Crystal record: Hg2TlAlCl4 (Cm)

This crystal was built from Hg2InAlCl4 (P1) by replacing In by Tl.

Method
We optimised the atoms and lattice with plane-wave PBEsol in VASP, keeping the symmetry. We then ran the hybrid HSE06 (VASP) on the result. For comparison we relaxed it with the machine-learned potential PET-OMat-S.

Computing times, on virtual CPUs of a shared Intel Xeon server
Method | k-points | One run
PBEsol (VASP) | 4×4×4 | 2.6 min on 1 CPU
r2SCAN (VASP) | 4×4×4 | 3.1 min on 2 CPUs
LMBJ (VASP) | 4×4×4 | 6 min on 1 CPU
DD-r2SCANH (VASP) | 2×2×2 | 2.1 min on 4 CPUs
HSE06 (VASP) | 3×3×3 | 4.6 min on 16 CPUs
RPA@r2SCAN (VASP) | n/a | 3.4 h on 16 CPUs
PET-OMat-S | n/a | under 1 s on 1 CPU
One run is the wall time to compute the 8-atom cell from scratch, at fixed geometry with those k-points, plus any analysis of its bands, orbitals and charges, which differs between methods. One run of DD-r2SCANH (VASP) leaves out the run for its permittivity. Semilocal runs correct the energies, forces and stresses of HSE06 (VASP) for a coarse k-mesh, and a single run's time leaves them out. The RPA's time for a cell covers about twenty starts of its program, on the primitive cell and several k-meshes, which count as one run.

Spin-orbit coupling is left out of the properties listed below, though the crystal holds Hg and Tl. The HSE06 k-mesh is coarse, which can put its gap about 0.05 eV off.

Structure
The crystal is monoclinic (Cm). Its primitive cell in extended XYZ format, in Å:
8
Lattice="6.1008 0.1038 0.0631 0.8423 6.1774 -0.8088 2.9692 0.9065 6.474" pbc="T T T"
Al 6.705 4.647 3.767
Cl 4.554 4.514 3.757
Cl 7.478 3.97 5.644
Cl 7.177 6.751 3.494
Cl 7.522 3.507 2.151
Tl 3.235 1.607 4.126
Hg 1.279 6.197 -0.067
Hg 4.322 6.323 0.518

Al has 4 Cl at 2.14 to 2.17 Å.

Stability
At 0 K, PBEsol finds a vibration that is very soft or unstable, though PBEsol in the program GPAW finds no imaginary vibration at the zone centre. The RPA's numerical error is about 5 meV per atom in a crystal with a clear gap and 15 in one without, or at times three times that, so it doesn't resolve smaller differences. In RPA@r2SCAN (VASP), at the PBEsol geometry and so with some strain energy, this crystal's formation energy from the elements is −1.191 eV/atom.

Properties
Property | Method and value
Band gap (eV) | PBEsol gives 1.41, HSE06 gives 1.68
Formation energy (eV/atom) | PBEsol gives −1.004, PET-OMat-S gives −1.203
Volume per atom (Å³) | PBEsol gives 30.82, PET-OMat-S gives 38.11
Bulk modulus (GPa) | PBEsol gives 9
Harmonic-mean hole mass (m_e) | PBEsol gives 0.21, HSE06 gives 0.19

In PBEsol the valence edge is mainly Hg s; the conduction edge is mainly Tl p and Hg p. In GPAW, PBEsol gives a band gap of 1.21 eV. The hybrid DD-r2SCANH in the program VASP disagrees on the band gap, giving 2.38 eV.